Relaxed structures: Y5Ag2In

In Y5Ag2In, one In atom in 4 was replaced by Mg or Hg. All runs used one cell of 32 atoms, in which the atoms and the lattice relaxed.

Y5Ag2In (I4/mcm), relaxed in r2SCAN+SOC:
{"group": "I4/mcm", "cell": {"a": 8.041, "c": 13.483}, "sites": [["Ag", "8h", 0.1323, 0.3677, 0.5], ["In", "4a", 0, 0, 0.25], ["Y", "4c", 0, 0, 0], ["Y", "16l", 0.1569, 0.3431, 0.1482]]}

Y5Ag2In (I4/mcm), relaxed in HSE06:
{"group": "I4/mcm", "cell": {"a": 8.053, "c": 13.592}, "sites": [["Ag", "8h", 0.1331, 0.3669, 0.5], ["In", "4a", 0, 0, 0.25], ["Y", "4c", 0, 0, 0], ["Y", "16l", 0.1555, 0.3445, 0.1504]]}

Y5Ag2In (I4/mcm), relaxed in HSE03:
{"group": "I4/mcm", "cell": {"a": 8.062, "c": 13.588}, "sites": [["Ag", "8h", 0.1328, 0.3672, 0.5], ["In", "4a", 0, 0, 0.25], ["Y", "4c", 0, 0, 0], ["Y", "16l", 0.1559, 0.3441, 0.1499]]}

Mg substituting for In in Y5Ag2In (I4/mcm), 1 in 4, relaxed in r2SCAN:
{"group": "P422", "cell": {"a": 8.077, "c": 13.46}, "sites": [["Ag", "8p", 0.1307, 0.3654, 0.2506], ["In", "1a", 0, 0, 0], ["In", "1c", 0.5, 0.5, 0], ["In", "1d", 0.5, 0.5, 0.5], ["Mg", "1b", 0, 0, 0.5], ["Y", "2g", 0, 0, 0.2437], ["Y", "2h", 0.5, 0.5, 0.2493], ["Y", "8p", 0.1582, 0.3454, 0.8976], ["Y", "8p", 0.1629, 0.3491, 0.6034]]}

Mg substituting for In in Y5Ag2In (I4/mcm), 1 in 4, relaxed in PBEsol:
{"group": "P422", "cell": {"a": 7.991, "c": 13.194}, "sites": [["Ag", "8p", 0.1298, 0.3661, 0.2508], ["In", "1a", 0, 0, 0], ["In", "1c", 0.5, 0.5, 0], ["In", "1d", 0.5, 0.5, 0.5], ["Mg", "1b", 0, 0, 0.5], ["Y", "2g", 0, 0, 0.2442], ["Y", "2h", 0.5, 0.5, 0.2492], ["Y", "8p", 0.1583, 0.3449, 0.8975], ["Y", "8p", 0.163, 0.3494, 0.6032]]}

Mg substituting for In in Y5Ag2In (I4/mcm), 1 in 4, relaxed in HSE06:
{"group": "P422", "cell": {"a": 8.117, "c": 13.481}, "sites": [["Ag", "8p", 0.1309, 0.3643, 0.2512], ["In", "1a", 0, 0, 0], ["In", "1c", 0.5, 0.5, 0], ["In", "1d", 0.5, 0.5, 0.5], ["Mg", "1b", 0, 0, 0.5], ["Y", "2g", 0, 0, 0.2431], ["Y", "2h", 0.5, 0.5, 0.2493], ["Y", "8p", 0.1574, 0.3471, 0.8985], ["Y", "8p", 0.1627, 0.3515, 0.6021]]}

Mg substituting for In in Y5Ag2In (I4/mcm), 1 in 4, relaxed in HSE03:
{"group": "P422", "cell": {"a": 8.112, "c": 13.513}, "sites": [["Ag", "8p", 0.1308, 0.3647, 0.2509], ["In", "1a", 0, 0, 0], ["In", "1c", 0.5, 0.5, 0], ["In", "1d", 0.5, 0.5, 0.5], ["Mg", "1b", 0, 0, 0.5], ["Y", "2g", 0, 0, 0.2433], ["Y", "2h", 0.5, 0.5, 0.2491], ["Y", "8p", 0.1576, 0.3465, 0.8986], ["Y", "8p", 0.1627, 0.3507, 0.6023]]}

Hg substituting for In in Y5Ag2In (I4/mcm), 1 in 4, relaxed in r2SCAN:
{"group": "P422", "cell": {"a": 8.024, "c": 13.475}, "sites": [["Ag", "8p", 0.1324, 0.3675, 0.2512], ["Hg", "1b", 0, 0, 0.5], ["In", "1a", 0, 0, 0], ["In", "1c", 0.5, 0.5, 0], ["In", "1d", 0.5, 0.5, 0.5], ["Y", "2g", 0, 0, 0.2502], ["Y", "2h", 0.5, 0.5, 0.2531], ["Y", "8p", 0.1555, 0.3414, 0.6006], ["Y", "8p", 0.1569, 0.3432, 0.898]]}

Hg substituting for In in Y5Ag2In (I4/mcm), 1 in 4, relaxed in PBEsol:
{"group": "P422", "cell": {"a": 7.945, "c": 13.201}, "sites": [["Ag", "8p", 0.1317, 0.3685, 0.2511], ["Hg", "1b", 0, 0, 0.5], ["In", "1a", 0, 0, 0], ["In", "1c", 0.5, 0.5, 0], ["In", "1d", 0.5, 0.5, 0.5], ["Y", "2g", 0, 0, 0.2506], ["Y", "2h", 0.5, 0.5, 0.252], ["Y", "8p", 0.1558, 0.3414, 0.6008], ["Y", "8p", 0.1569, 0.3429, 0.8979]]}

Hg substituting for In in Y5Ag2In (I4/mcm), 1 in 4, relaxed in r2SCAN+SOC:
{"group": "P422", "cell": {"a": 8.023, "c": 13.463}, "sites": [["Ag", "8p", 0.1323, 0.3678, 0.2513], ["Hg", "1b", 0, 0, 0.5], ["In", "1a", 0, 0, 0], ["In", "1c", 0.5, 0.5, 0], ["In", "1d", 0.5, 0.5, 0.5], ["Y", "2g", 0, 0, 0.2508], ["Y", "2h", 0.5, 0.5, 0.2528], ["Y", "8p", 0.1553, 0.3407, 0.6007], ["Y", "8p", 0.157, 0.3428, 0.8977]]}

Hg substituting for In in Y5Ag2In (I4/mcm), 1 in 4, relaxed in HSE06:
{"group": "P422", "cell": {"a": 8.038, "c": 13.594}, "sites": [["Ag", "8p", 0.133, 0.3669, 0.2512], ["Hg", "1b", 0, 0, 0.5], ["In", "1a", 0, 0, 0], ["In", "1c", 0.5, 0.5, 0], ["In", "1d", 0.5, 0.5, 0.5], ["Y", "2g", 0, 0, 0.2476], ["Y", "2h", 0.5, 0.5, 0.2557], ["Y", "8p", 0.1542, 0.3426, 0.5987], ["Y", "8p", 0.1561, 0.345, 0.8999]]}

Hg substituting for In in Y5Ag2In (I4/mcm), 1 in 4, relaxed in HSE03:
{"group": "P422", "cell": {"a": 8.045, "c": 13.59}, "sites": [["Ag", "8p", 0.1327, 0.3671, 0.2511], ["Hg", "1b", 0, 0, 0.5], ["In", "1a", 0, 0, 0], ["In", "1c", 0.5, 0.5, 0], ["In", "1d", 0.5, 0.5, 0.5], ["Y", "2g", 0, 0, 0.2482], ["Y", "2h", 0.5, 0.5, 0.2545], ["Y", "8p", 0.1548, 0.3423, 0.5993], ["Y", "8p", 0.1564, 0.3444, 0.8995]]}
